Crystal record: RbKAgP (P21/m)

The starting structure is a calculated one from the Open Quantum Materials Database.

Our DFT code relaxed the cell in HSE06, with our DFT code's soft PAW datasets, plane waves to 420 eV, Gaussian smearing of 0.02 eV. A copy was also relaxed with r2SCAN (our DFT code), the machine-learned potential PET-MAD-S 1.6 and r2SCAN+rVV10 (our DFT code).

Computing times, on virtual CPUs of a shared AMD EPYC server
Method | k-points | One run
HSE06 (our DFT code) | 5×5×4 | 40 s on 4 CPUs
r2SCAN (our DFT code) | 5×5×4 | 56 s on 1 CPU
r2SCAN+rVV10 (our DFT code) | 5×5×4 | 33 s on 1 CPU
DD-RSH-CAM (our DFT code) | 3×3×3 | 65 s on 1 CPU
PET-MAD-S 1.6 | n/a | under 1 s on 1 CPU
One run is the wall time to compute the 8-atom cell from scratch, at fixed geometry with those k-points, plus any analysis of its bands, orbitals and charges, which differs between methods. One run of DD-RSH-CAM (our DFT code) leaves out the run for its permittivity.

The formation energy's elemental references include orthorhombic P.

The crystal is monoclinic (P21/m). Its primitive cell in POSCAR format:
RbKAgP
1.0
6.3159 0 -0.0281
0 6.0906 0
-1.6326 0 6.306
P K Rb Ag
2 2 2 2
Direct
0.234 0.75 0.2554
0.766 0.25 0.7446
0.8089 0.75 0.4789
0.1911 0.25 0.5211
0.4603 0.75 0.811
0.5397 0.25 0.189
0 0.5 0
0 0 0

Band gap (eV): HSE06 gives 1.82, r2SCAN gives 1.46, r2SCAN+rVV10 gives 1.44
Formation energy (eV/atom): HSE06 gives −0.358, r2SCAN gives −0.430, PET-MAD-S 1.6 gives −0.435, r2SCAN+rVV10 gives −0.424
Volume per atom (Å³): HSE06 gives 30.29, r2SCAN gives 29.67, PET-MAD-S 1.6 gives 29.59, r2SCAN+rVV10 gives 28.89
Bulk modulus (GPa): PET-MAD-S 1.6 gives 24
Harmonic-mean electron mass (m_e): r2SCAN gives 0.389, r2SCAN+rVV10 gives 0.376
Shear modulus (GPa): PET-MAD-S 1.6 gives 13

In HSE06 the gap is nearly direct. N12 in the program VASP disagrees on the formation energy, giving −0.200 eV/atom. The hybrid DD-RSH-CAM in our DFT code disagrees on the band gap, giving 2.29 eV.

At 0 K, HSE06 finds no imaginary vibration at the zone centre.